Relaxed structures: SiC

In strained SiC, one Si atom in 16 was replaced by B, Ga or In. All runs used one cell of 32 atoms, in which the atoms and the lattice normal to the strained plane relaxed.

SiC (I-4m2), under -1.2% of biaxial strain in the (001) plane, relaxed in PBE (VASP):
{"group": "I-4m2", "cell": {"a": 3.06, "c": 4.414}, "sites": [["C", "2a", 0, 0, 0], ["Si", "2d", 0, 0.5, 0.75]]}

B substituting for Si in SiC (I-4m2), under -1.2% of biaxial strain in the (001) plane, 1 in 16, relaxed in PBE (VASP):
{"group": "I-42m", "cell": {"a": 8.654, "c": 8.729}, "sites": [["B", "2a", 0, 0, 0], ["C", "8i", 0.1163, 0.1163, 0.1164], ["C", "8i", 0.1261, 0.1261, 0.6248], ["C", "16j", 0.1247, 0.3739, 0.3739], ["Si", "2b", 0, 0, 0.5], ["Si", "4c", 0, 0.5, 0], ["Si", "8i", 0.2467, 0.2467, 0.0002], ["Si", "16j", 0.0003, 0.2468, 0.2468]]}

Ga substituting for Si in SiC (I-4m2), under -1.2% of biaxial strain in the (001) plane, 1 in 16, spin-polarized, relaxed in PBE (VASP):
{"group": "I-42m", "cell": {"a": 8.654, "c": 8.903}, "sites": [["C", "8i", 0.1241, 0.1241, 0.6251], ["C", "8i", 0.132, 0.132, 0.1326], ["C", "16j", 0.1238, 0.3747, 0.8762], ["Ga", "2a", 0, 0, 0], ["Si", "2b", 0, 0, 0.5], ["Si", "4c", 0, 0.5, 0], ["Si", "8i", 0.2498, 0.2498, 0.5006], ["Si", "16j", 0.001, 0.2509, 0.2509]]}

In substituting for Si in SiC (I-4m2), under -1.2% of biaxial strain in the (001) plane, 1 in 16, spin-polarized, relaxed in PBE (VASP):
{"group": "I-42m", "cell": {"a": 8.654, "c": 9.001}, "sites": [["C", "8i", 0.123, 0.123, 0.6253], ["C", "8i", 0.1403, 0.1403, 0.141], ["C", "16j", 0.1225, 0.3744, 0.8773], ["In", "2a", 0, 0, 0], ["Si", "2b", 0, 0, 0.5], ["Si", "4c", 0, 0.5, 0], ["Si", "8i", 0.2481, 0.2481, 0.5009], ["Si", "16j", 0.0015, 0.253, 0.253]]}
